Relaxed structures: NiO

In NiO, every Ni atom was replaced by Mg or Zn. Each began in the structure of NiO, and the atoms and the lattice relaxed within its symmetry.

ZnO (Fm-3m), held on the lattice of NiO, relaxed in PBEsol (VASP):
{"group": "Fm-3m", "cell": {"a": 4.113}, "sites": [["O", "4b", 0, 0, 0.5], ["Zn", "4a", 0, 0, 0]]}
